Relaxed structures: Hf4ZrC4O

A uniaxial stress strained Hf4ZrC4O along [1-100]. Positive strain is tensile. The atoms and the rest of the lattice relaxed, so that the only stress is the imposed one.

Hf4ZrC4O (R3m), -0.8% uniaxial strain along [1-100], relaxed in PBE (VASP):
{"group": "Cm", "cell": {"a": 5.657, "b": 3.297, "c": 13.546, "beta": 98.06}, "sites": [["C", "2a", 0.0007, 0.5, 0.5018], ["C", "2a", 0.0999, 0, 0.2994], ["C", "2a", 0.1995, 0.5, 0.0986], ["C", "2a", 0.2983, 0, 0.8953], ["Hf", "2a", 0.0011, 0, 0.0029], ["Hf", "2a", 0.103, 0.5, 0.8081], ["Hf", "2a", 0.2989, 0.5, 0.3969], ["Hf", "2a", 0.4001, 0, 0.1999], ["O", "2a", 0.4015, 0.5, 0.7049], ["Zr", "2a", 0.197, 0, 0.5921]]}

Hf4ZrC4O (R3m), +0.8% uniaxial strain along [1-100], relaxed in PBE (VASP):
{"group": "Cm", "cell": {"a": 5.748, "b": 3.288, "c": 13.492, "beta": 98.13}, "sites": [["C", "2a", 0.0007, 0.5, 0.5022], ["C", "2a", 0.0998, 0, 0.2995], ["C", "2a", 0.1995, 0.5, 0.0985], ["C", "2a", 0.2984, 0, 0.895], ["Hf", "2a", 0.0008, 0, 0.003], ["Hf", "2a", 0.1023, 0.5, 0.8081], ["Hf", "2a", 0.299, 0.5, 0.3969], ["Hf", "2a", 0.3999, 0, 0.2], ["O", "2a", 0.4018, 0.5, 0.7048], ["Zr", "2a", 0.1978, 0, 0.5921]]}

Hf4ZrC4O (R3m), +1.6% uniaxial strain along [1-100], relaxed in PBE (VASP):
{"group": "Cm", "cell": {"a": 5.794, "b": 3.284, "c": 13.468, "beta": 98.2}, "sites": [["C", "2a", 0.0007, 0.5, 0.5024], ["C", "2a", 0.0998, 0, 0.2996], ["C", "2a", 0.1995, 0.5, 0.0984], ["C", "2a", 0.2984, 0, 0.8948], ["Hf", "2a", 0.0006, 0, 0.003], ["Hf", "2a", 0.1017, 0.5, 0.8081], ["Hf", "2a", 0.2991, 0.5, 0.3969], ["Hf", "2a", 0.3998, 0, 0.2], ["O", "2a", 0.402, 0.5, 0.7047], ["Zr", "2a", 0.1983, 0, 0.5921]]}

Hf4ZrC4O (R3m), +1.6% uniaxial strain along [1-100], other dimensions held, relaxed in PBE (VASP):
{"group": "Cm", "cell": {"a": 5.794, "b": 3.292, "c": 13.523, "beta": 98.21}, "sites": [["C", "2a", 0.0008, 0.5, 0.5022], ["C", "2a", 0.0998, 0, 0.2995], ["C", "2a", 0.1995, 0.5, 0.0985], ["C", "2a", 0.2983, 0, 0.8949], ["Hf", "2a", 0.0006, 0, 0.0032], ["Hf", "2a", 0.1017, 0.5, 0.8084], ["Hf", "2a", 0.2992, 0.5, 0.3968], ["Hf", "2a", 0.3999, 0, 0.2], ["O", "2a", 0.4019, 0.5, 0.7049], ["Zr", "2a", 0.1983, 0, 0.5917]]}
